Relaxed structures: SrO4

In SrO4, every O atom was replaced by S or Se. Each began in the structure of SrO4, and the atoms and the lattice relaxed within its symmetry.

SrO4 (C2/c), relaxed in PBEsol (VASP):
{"group": "C2/c", "cell": {"a": 4.878, "b": 7.928, "c": 6.306, "beta": 93.55}, "sites": [["O", "8f", 0.0781, 0.1649, 0.1649], ["O", "8f", 0.1067, 0.4614, 0.5463], ["Sr", "4e", 0, 0.1503, 0.75]]}
